Computed properties of RuIrCu2Al2 (Fmm2)

This crystal was derived from RuCoCu2Al2 (Fmm2; itself made from Al2Cu by substitution) by replacing Co by Ir.

Method
The geometry is from r2SCAN (our DFT code, 500 eV cutoff) under symmetry constraints. Values from the hybrid HSE06 (our DFT code), PBEsol (our DFT code) and the machine-learned potential PET-OMat-S follow a separate relaxation.

Computing times, on virtual CPUs of a shared AMD EPYC server
Method | k-points | One run
r2SCAN (our DFT code) | 10×10×10 | 1.7 min on 1 CPU
r2SCAN (VASP) | 10×10×10 | not given
PBEsol (our DFT code) | 10×10×10 | 70 s on 1 CPU
r2SCAN+rVV10 (our DFT code) | 10×10×10 | 70 s on 1 CPU
HSEsol (our DFT code) | 8×8×8 | 83 s on 6 CPUs
HSE06 (our DFT code) | 8×8×8 | 70 s on 6 CPUs
PET-OMat-S | n/a | under 1 s on 1 CPU
One run is the wall time to compute the 6-atom cell from scratch, at fixed geometry with those k-points, plus any analysis of its bands, orbitals and charges, which differs between methods.

HSE06 tends to make a metal's bands too wide and its moments too large, so a GGA is often nearer to measurement. The density of states is a broadened average over interpolated bands, and can be 20% or more from the value at the Fermi level itself.

Properties
Property | r2SCAN | HSE06 | PBEsol | PET-OMat-S
Formation energy (eV/atom) | −0.096 | −0.106 | −0.071 | −0.063
Volume per atom (Å³) | 13.48 | 13.52 | 13.36 | 13.88
Density of states at E_F (states/eV per atom) | 0.46 | 0.26 | 0.53 | n/a

It has no band gap in r2SCAN, and the states at the Fermi level are mainly Ru d and Ir d. It has none in HSEsol or HSE06 either.

Stability
At 0 K, PET-OMat-S finds a vibration that is very soft or unstable.

Structure
The crystal is orthorhombic (Fmm2). Its primitive cell in fractional coordinates:
a, b, c = 5.947, 4.449, 5.138 Å; α, β, γ = 76.3°, 46.62°, 57.08°
Al 0.8606 0.1371 0.8629
Al 0.1371 0.8606 0.1394
Ir 0.665 0.665 0.335
Cu 0.2491 0.2491 0.2509
Cu 0.7491 0.7491 0.7509
Ru 0.339 0.339 0.661